Relaxed structures: ZnPbP2

Biaxial strain was applied to ZnPbP2 in the (001) plane. Positive strain is tensile. The atoms and the rest of the lattice relaxed, so that the only stress is the imposed one.

ZnPbP2 (I-42d), relaxed in vdW-DF2 (VASP):
{"group": "I-42d", "cell": {"a": 5.968, "c": 12.07}, "sites": [["P", "8d", 0.2119, 0.75, 0.125], ["Pb", "4b", 0, 0, 0.5], ["Zn", "4a", 0, 0, 0]]}

ZnPbP2 (I-42d), relaxed in r2SCAN+rVV10 (our DFT code):
{"group": "I-42d", "cell": {"a": 5.715, "c": 11.546}, "sites": [["P", "8d", 0.2131, 0.75, 0.125], ["Pb", "4b", 0, 0, 0.5], ["Zn", "4a", 0, 0, 0]]}

ZnPbP2 (I-42d), relaxed in HISS (our DFT code):
{"group": "I-42d", "cell": {"a": 5.712, "c": 11.509}, "sites": [["P", "8d", 0.2211, 0.75, 0.125], ["Pb", "4b", 0, 0, 0.5], ["Zn", "4a", 0, 0, 0]]}

ZnPbP2 (I-42d), +1% biaxial strain in the (001) plane, relaxed in r2SCAN (our DFT code):
{"group": "I-42d", "cell": {"a": 5.797, "c": 11.479}, "sites": [["P", "8d", 0.2144, 0.75, 0.125], ["Pb", "4b", 0, 0, 0.5], ["Zn", "4a", 0, 0, 0]]}

ZnPbP2 (I-42d), +1% biaxial strain in the (001) plane, relaxed in PBEsol (our DFT code):
{"group": "I-42d", "cell": {"a": 5.762, "c": 11.425}, "sites": [["P", "8d", 0.2122, 0.75, 0.125], ["Pb", "4b", 0, 0, 0.5], ["Zn", "4a", 0, 0, 0]]}

ZnPbP2 (I-42d), +1% biaxial strain in the (001) plane, relaxed in r2SCAN+rVV10 (our DFT code):
{"group": "I-42d", "cell": {"a": 5.773, "c": 11.429}, "sites": [["P", "8d", 0.2139, 0.75, 0.125], ["Pb", "4b", 0, 0, 0.5], ["Zn", "4a", 0, 0, 0]]}

ZnPbP2 (I-42d), +1% biaxial strain in the (001) plane, relaxed in HISS (our DFT code):
{"group": "I-42d", "cell": {"a": 5.769, "c": 11.402}, "sites": [["P", "8d", 0.222, 0.75, 0.125], ["Pb", "4b", 0, 0, 0.5], ["Zn", "4a", 0, 0, 0]]}

ZnPbP2 (I-42d), +1% biaxial strain in the (001) plane, relaxed in HSE06 (VASP):
{"group": "I-42d", "cell": {"a": 5.804, "c": 11.484}, "sites": [["P", "8d", 0.2207, 0.75, 0.125], ["Pb", "4b", 0, 0, 0.5], ["Zn", "4a", 0, 0, 0]]}

ZnPbP2 (I-42d), +1% biaxial strain in the (001) plane, relaxed in LDA (CP2K):
{"group": "I-42d", "cell": {"a": 5.691, "c": 11.255}, "sites": [["P", "8d", 0.2169, 0.75, 0.125], ["Pb", "4b", 0, 0, 0.5], ["Zn", "4a", 0, 0, 0]]}

ZnPbP2 (I-42d), +2% biaxial strain in the (001) plane, relaxed in r2SCAN (our DFT code):
{"group": "I-42d", "cell": {"a": 5.854, "c": 11.366}, "sites": [["P", "8d", 0.2152, 0.75, 0.125], ["Pb", "4b", 0, 0, 0.5], ["Zn", "4a", 0, 0, 0]]}

ZnPbP2 (I-42d), +2% biaxial strain in the (001) plane, relaxed in PBEsol (our DFT code):
{"group": "I-42d", "cell": {"a": 5.82, "c": 11.305}, "sites": [["P", "8d", 0.213, 0.75, 0.125], ["Pb", "4b", 0, 0, 0.5], ["Zn", "4a", 0, 0, 0]]}

ZnPbP2 (I-42d), +2% biaxial strain in the (001) plane, relaxed in r2SCAN+rVV10 (our DFT code):
{"group": "I-42d", "cell": {"a": 5.83, "c": 11.312}, "sites": [["P", "8d", 0.2146, 0.75, 0.125], ["Pb", "4b", 0, 0, 0.5], ["Zn", "4a", 0, 0, 0]]}

ZnPbP2 (I-42d), +2% biaxial strain in the (001) plane, relaxed in HISS (our DFT code):
{"group": "I-42d", "cell": {"a": 5.826, "c": 11.294}, "sites": [["P", "8d", 0.223, 0.75, 0.125], ["Pb", "4b", 0, 0, 0.5], ["Zn", "4a", 0, 0, 0]]}

ZnPbP2 (I-42d), +2% biaxial strain in the (001) plane, relaxed in HSE06 (VASP):
{"group": "I-42d", "cell": {"a": 5.862, "c": 11.37}, "sites": [["P", "8d", 0.2218, 0.75, 0.125], ["Pb", "4b", 0, 0, 0.5], ["Zn", "4a", 0, 0, 0]]}

ZnPbP2 (I-42d), +2% biaxial strain in the (001) plane, relaxed in LDA (CP2K):
{"group": "I-42d", "cell": {"a": 5.748, "c": 11.143}, "sites": [["P", "8d", 0.2176, 0.75, 0.125], ["Pb", "4b", 0, 0, 0.5], ["Zn", "4a", 0, 0, 0]]}

ZnPbP2 (I-42d), +3% biaxial strain in the (001) plane, relaxed in r2SCAN (our DFT code):
{"group": "I-42d", "cell": {"a": 5.912, "c": 11.25}, "sites": [["P", "8d", 0.2159, 0.75, 0.125], ["Pb", "4b", 0, 0, 0.5], ["Zn", "4a", 0, 0, 0]]}

ZnPbP2 (I-42d), +3% biaxial strain in the (001) plane, relaxed in PBEsol (our DFT code):
{"group": "I-42d", "cell": {"a": 5.877, "c": 11.184}, "sites": [["P", "8d", 0.2138, 0.75, 0.125], ["Pb", "4b", 0, 0, 0.5], ["Zn", "4a", 0, 0, 0]]}

ZnPbP2 (I-42d), +3% biaxial strain in the (001) plane, relaxed in vdW-DF2 (VASP):
{"group": "I-42d", "cell": {"a": 6.147, "c": 11.732}, "sites": [["P", "8d", 0.2142, 0.75, 0.125], ["Pb", "4b", 0, 0, 0.5], ["Zn", "4a", 0, 0, 0]]}

ZnPbP2 (I-42d), +3% biaxial strain in the (001) plane, relaxed in r2SCAN+rVV10 (our DFT code):
{"group": "I-42d", "cell": {"a": 5.887, "c": 11.192}, "sites": [["P", "8d", 0.2154, 0.75, 0.125], ["Pb", "4b", 0, 0, 0.5], ["Zn", "4a", 0, 0, 0]]}

ZnPbP2 (I-42d), +3% biaxial strain in the (001) plane, relaxed in HISS (our DFT code):
{"group": "I-42d", "cell": {"a": 5.883, "c": 11.175}, "sites": [["P", "8d", 0.2241, 0.75, 0.125], ["Pb", "4b", 0, 0, 0.5], ["Zn", "4a", 0, 0, 0]]}

ZnPbP2 (I-42d), +3% biaxial strain in the (001) plane, relaxed in HSE06 (VASP):
{"group": "I-42d", "cell": {"a": 5.919, "c": 11.252}, "sites": [["P", "8d", 0.2229, 0.75, 0.125], ["Pb", "4b", 0, 0, 0.5], ["Zn", "4a", 0, 0, 0]]}

ZnPbP2 (I-42d), +3% biaxial strain in the (001) plane, relaxed in LDA (CP2K):
{"group": "I-42d", "cell": {"a": 5.804, "c": 11.028}, "sites": [["P", "8d", 0.2184, 0.75, 0.125], ["Pb", "4b", 0, 0, 0.5], ["Zn", "4a", 0, 0, 0]]}

ZnPbP2 (I-42d), +3% biaxial strain in the (001) plane, other dimensions held, relaxed in r2SCAN (our DFT code):
{"group": "I-42d", "cell": {"a": 5.912, "c": 11.593}, "sites": [["P", "8d", 0.216, 0.75, 0.125], ["Pb", "4b", 0, 0, 0.5], ["Zn", "4a", 0, 0, 0]]}

ZnPbP2 (I-42d), +3% biaxial strain in the (001) plane, other dimensions held, relaxed in PBEsol (our DFT code):
{"group": "I-42d", "cell": {"a": 5.877, "c": 11.547}, "sites": [["P", "8d", 0.2138, 0.75, 0.125], ["Pb", "4b", 0, 0, 0.5], ["Zn", "4a", 0, 0, 0]]}

ZnPbP2 (I-42d), +3% biaxial strain in the (001) plane, other dimensions held, relaxed in r2SCAN+rVV10 (our DFT code):
{"group": "I-42d", "cell": {"a": 5.887, "c": 11.546}, "sites": [["P", "8d", 0.2155, 0.75, 0.125], ["Pb", "4b", 0, 0, 0.5], ["Zn", "4a", 0, 0, 0]]}

ZnPbP2 (I-42d), +3% biaxial strain in the (001) plane, other dimensions held, relaxed in HISS (our DFT code):
{"group": "I-42d", "cell": {"a": 5.883, "c": 11.507}, "sites": [["P", "8d", 0.2245, 0.75, 0.125], ["Pb", "4b", 0, 0, 0.5], ["Zn", "4a", 0, 0, 0]]}

ZnPbP2 (I-42d), +3% biaxial strain in the (001) plane, other dimensions held, relaxed in HSE06 (VASP):
{"group": "I-42d", "cell": {"a": 5.919, "c": 11.597}, "sites": [["P", "8d", 0.2232, 0.75, 0.125], ["Pb", "4b", 0, 0, 0.5], ["Zn", "4a", 0, 0, 0]]}

ZnPbP2 (I-42d), +3% biaxial strain in the (001) plane, other dimensions held, relaxed in LDA (CP2K):
{"group": "I-42d", "cell": {"a": 5.804, "c": 11.367}, "sites": [["P", "8d", 0.2182, 0.75, 0.125], ["Pb", "4b", 0, 0, 0.5], ["Zn", "4a", 0, 0, 0]]}
